Computed properties of WMo2Cr (P4mm)

The starting structure is a calculated one from the Alexandria database (agm003177003).

The geometry is from r2SCAN (our DFT code, 500 eV cutoff) under symmetry constraints. Single-point runs followed with the hybrid HSE06 (our DFT code). Values from PBEsol (our DFT code) and the machine-learned potential PET-OMat-S follow a separate relaxation.

Computing times, on virtual CPUs of a shared AMD EPYC server
Method | k-points | One run
r2SCAN (our DFT code) | 11×11×6 | 40 s on 1 CPU
r2SCAN (VASP) | 11×11×6 | not given
PBEsol (our DFT code) | 11×11×6 | 24 s on 1 CPU
HLE17 (VASP) | 11×11×6 | not given
r2SCAN+rVV10 (our DFT code) | 11×11×6 | 22 s on 1 CPU
HSE06 (our DFT code) | 10×10×6 | 78 s on 4 CPUs
PET-OMat-S | n/a | under 1 s on 1 CPU
One run is the wall time to compute the 4-atom cell from scratch, at fixed geometry with those k-points, plus any analysis of its bands, orbitals and charges, which differs between methods.

The properties listed below are for a state with no moment on Cr. The Fermi velocity is from interpolated bands, which at times puts it 10 to 20% too low. HSE06 tends to make a metal's bands too wide and its moments too large, so a GGA is often nearer to measurement. The density of states is a broadened average over interpolated bands, and can be 20% or more from the value at the Fermi level itself.

{"space_group": "P4mm (No. 99)", "abc_angstrom": [3.088, 3.088, 6.167], "angles": [90, 90, 90], "sites": [["Cr", "1b", 0.5, 0.5, 0.24], ["Mo", "1a", 0, 0, 0.4822], ["Mo", "1b", 0.5, 0.5, 0.7386], ["W", "1a", 0, 0, 0.9997]]}

Property | r2SCAN | HSE06 | PBEsol | PET-OMat-S
Formation energy (eV/atom) | 0.114 | n/a | 0.051 | 0.048
Volume per atom (Å³) | 14.70 | n/a | 14.44 | 14.87
Bulk modulus (GPa) | n/a | n/a | 287 | 252
Density of states at E_F (states/eV per atom) | 0.52 | 0.32 | 0.61 | n/a
Shear modulus (GPa) | n/a | n/a | 125 | 112
Debye temperature from elasticity (K) | n/a | n/a | 437 | 414
Highest phonon at Γ (cm⁻¹) | n/a | n/a | 289 | 284
Mean Fermi velocity (10⁵ m/s) | 4.2 | 4.6 | 4.1 | n/a

It has no band gap in r2SCAN, and the states at the Fermi level are mainly Mo d and Cr d. It has none in HSE06 either.

At 0 K, PBEsol finds no imaginary vibration at the zone centre. In r2SCAN it is unstable against its elements.